Relaxed structures: TiCu

The outermost plane of Ti on both faces of a (11-20) film of TiCu was replaced by Al, Nb or W. The film has 12 atoms in its cell. They relaxed, at the in-plane lattice that an earlier step gave it.

A (11-20) film of TiCu, about 8 Å thick, relaxed in PBE (VASP):
12
Lattice="4.5659 0 0 0 4.6995 0 0 0 19.7722" pbc="T T F"
Ti 0 2.335 6.441
Cu 2.283 0.95 7.013
Cu 2.283 3.254 7.703
Ti 0 4.618 7.977
Ti 0 2.222 8.985
Cu 2.283 0.72 9.483
Cu 2.283 3.07 10.289
Ti 0 4.572 10.787
Ti 0 2.268 11.795
Cu 2.283 0.905 12.07
Cu 2.283 3.299 12.759
Ti 0 4.685 13.331

A (11-20) film of TiCu, about 8 Å thick, with Al for the outermost Ti, relaxed in PBE (VASP):
12
Lattice="4.5659 0 0 0 4.6995 0 0 0 19.913" pbc="T T F"
Al 0 2.282 6.516
Cu 2.283 1.043 7.046
Cu 2.283 3.326 7.709
Ti 0 4.618 8.006
Ti 0 2.199 9.132
Cu 2.283 0.631 9.513
Cu 2.283 2.981 10.4
Ti 0 4.549 10.781
Ti 0 2.269 11.907
Cu 2.283 0.976 12.204
Cu 2.283 3.393 12.867
Al 0 4.632 13.397

A (11-20) film of TiCu, about 8 Å thick, with Nb for the outermost Ti, relaxed in PBE (VASP) (doubtful):
12
Lattice="4.5659 0 0 0 4.6995 0 0 0 19.913" pbc="T T F"
Nb 0 2.499 6.573
Cu 2.283 0.898 6.897
Ti 0 4.681 7.838
Cu 2.283 3.175 7.891
Ti 0 2.213 9.147
Cu 2.283 0.632 9.407
Cu 2.283 2.982 10.506
Ti 0 4.563 10.766
Cu 2.283 0.825 12.022
Ti 0 2.331 12.075
Cu 2.283 3.248 13.016
Nb 0 0.15 13.34

A (11-20) film of TiCu, about 8 Å thick, with W for the outermost Ti, relaxed in PBE (VASP):
12
Lattice="4.5659 0 0 0 4.6995 0 0 0 19.913" pbc="T T F"
W 0 2.378 6.707
Cu 2.283 0.976 6.891
Ti 0 4.677 7.718
Cu 2.283 3.232 7.831
Ti 0 2.244 9.161
Cu 2.283 0.591 9.389
Cu 2.283 2.941 10.524
Ti 0 4.593 10.752
Cu 2.283 0.883 12.082
Ti 0 2.327 12.195
Cu 2.283 3.326 13.022
W 0 0.028 13.206
